Relaxed structures: AgCu5P

In AgCu5P, every Ag atom was replaced by Pd or Au. Each began in the structure of AgCu5P, and the atoms and the lattice relaxed within its symmetry.

AgCu5P (P4/mmm), relaxed in vdW-DF3-opt2 (Quantum ESPRESSO):
{"group": "P4/mmm", "cell": {"a": 3.849, "c": 6.237}, "sites": [["Ag", "1c", 0.5, 0.5, 0], ["Cu", "1a", 0, 0, 0], ["Cu", "4i", 0, 0.5, 0.2912], ["P", "1b", 0, 0, 0.5]]}

AgCu5P (P4/mmm), relaxed in LDA (Quantum ESPRESSO):
{"group": "P4/mmm", "cell": {"a": 3.779, "c": 6.125}, "sites": [["Ag", "1c", 0.5, 0.5, 0], ["Cu", "1a", 0, 0, 0], ["Cu", "4i", 0, 0.5, 0.291], ["P", "1b", 0, 0, 0.5]]}

AgCu5P (P4/mmm), relaxed in revTPSS (VASP):
{"group": "P4/mmm", "cell": {"a": 3.82, "c": 6.182}, "sites": [["Ag", "1c", 0.5, 0.5, 0], ["Cu", "1a", 0, 0, 0], ["Cu", "4i", 0, 0.5, 0.2905], ["P", "1b", 0, 0, 0.5]]}

PdCu5P (P4/mmm), relaxed in PBEsol (GPAW):
{"group": "P4/mmm", "cell": {"a": 3.778, "c": 6.267}, "sites": [["Cu", "1a", 0, 0, 0], ["Cu", "4i", 0, 0.5, 0.2856], ["P", "1b", 0, 0, 0.5], ["Pd", "1c", 0.5, 0.5, 0]]}

PdCu5P (P4/mmm), relaxed in revTPSS (VASP):
{"group": "P4/mmm", "cell": {"a": 3.76, "c": 6.239}, "sites": [["Cu", "1a", 0, 0, 0], ["Cu", "4i", 0, 0.5, 0.2856], ["P", "1b", 0, 0, 0.5], ["Pd", "1c", 0.5, 0.5, 0]]}

AuCu5P (P4/mmm), relaxed in PBEsol (GPAW):
{"group": "P4/mmm", "cell": {"a": 3.84, "c": 6.254}, "sites": [["Au", "1c", 0.5, 0.5, 0], ["Cu", "1a", 0, 0, 0], ["Cu", "4i", 0, 0.5, 0.2921], ["P", "1b", 0, 0, 0.5]]}

AuCu5P (P4/mmm), relaxed in vdW-DF3-opt2 (Quantum ESPRESSO):
{"group": "P4/mmm", "cell": {"a": 3.845, "c": 6.274}, "sites": [["Au", "1c", 0.5, 0.5, 0], ["Cu", "1a", 0, 0, 0], ["Cu", "4i", 0, 0.5, 0.2917], ["P", "1b", 0, 0, 0.5]]}

AuCu5P (P4/mmm), relaxed in LDA (Quantum ESPRESSO):
{"group": "P4/mmm", "cell": {"a": 3.774, "c": 6.178}, "sites": [["Au", "1c", 0.5, 0.5, 0], ["Cu", "1a", 0, 0, 0], ["Cu", "4i", 0, 0.5, 0.2917], ["P", "1b", 0, 0, 0.5]]}

AuCu5P (P4/mmm), relaxed in revTPSS (VASP):
{"group": "P4/mmm", "cell": {"a": 3.815, "c": 6.227}, "sites": [["Au", "1c", 0.5, 0.5, 0], ["Cu", "1a", 0, 0, 0], ["Cu", "4i", 0, 0.5, 0.2912], ["P", "1b", 0, 0, 0.5]]}
